Computed properties of TaW2S5Se (Cm)

The starting structure is that of WS2 (R3m), with 1/3 of the W replaced by Ta and 1/6 of the S replaced by Se in one ordered arrangement.

Method
The geometry is from r2SCAN+D3(BJ) (our DFT code, 500 eV cutoff) under symmetry constraints. Values from rVV10 (our DFT code), the hybrid HSE06+D3(BJ) (our DFT code) and BEEF-vdW (VASP) follow a separate relaxation.

Computing times, on virtual CPUs of a shared AMD EPYC server
Method | k-points | One run
r2SCAN+D3(BJ) (our DFT code) | 6×6×5 | 92 s on 1 CPU
r2SCAN+D3(BJ) (VASP) | 6×6×5 | not given
rVV10 (our DFT code) | 6×6×5 | 62 s on 1 CPU
BEEF-vdW (VASP) | 6×6×5 | not given
rSCAN (GPAW) | 6×6×5 | not given
HSE12s (our DFT code) | 6×6×5 | 2 min on 4 CPUs
HSE06+D3(BJ) (our DFT code) | 6×6×5 | 95 s on 4 CPUs
One run is the wall time to compute the 9-atom cell from scratch, at fixed geometry with those k-points, plus any analysis of its bands, orbitals and charges, which differs between methods.

The formation energy's elemental references include the S8 molecule. HSE06+D3(BJ) (our DFT code): In tests on layered crystals, this functional made a layer's own lattice about 1% too small, and put the layers about 3% too close. HSE06+D3(BJ) tends to make a metal's bands too wide and its moments too large, so a GGA is often nearer to measurement. BEEF-vdW is a GGA with nonlocal correlation for dispersion forces, fitted with surface chemistry in mind. The density of states is a broadened average over interpolated bands, and can be 20% or more from the value at the Fermi level itself.

Structure
{"space_group": "Cm (No. 8)", "abc_angstrom": [5.621, 9.757, 6.414], "angles": [90, 106.84, 90], "sites": [["S", "2a", 0.2577, 0, 0.7539], ["S", "4b", 0.4131, 0.3307, 0.2496], ["S", "4b", 0.2469, 0.3303, 0.747], ["Se", "2a", 0.4301, 0, 0.2758], ["Ta", "2a", 0.9959, 0, 0.998], ["W", "4b", 0.0012, 0.3314, 0.9988]]}

Properties
Property | r2SCAN+D3(BJ) | rVV10 | HSE06+D3(BJ) | BEEF-vdW
Formation energy (eV/atom) | −1.025 | −0.907 | −1.034 | −0.857
Bulk modulus (GPa) | n/a | 56 | 73 | n/a
Density of states within 0.4 eV of E_F (states/eV per atom) | 0.35 | 0.40 | 0.29 | 0.40
Shear modulus (GPa) | n/a | 35 | 55 | n/a

Stability
At 0 K, rVV10 finds no imaginary vibration at the zone centre.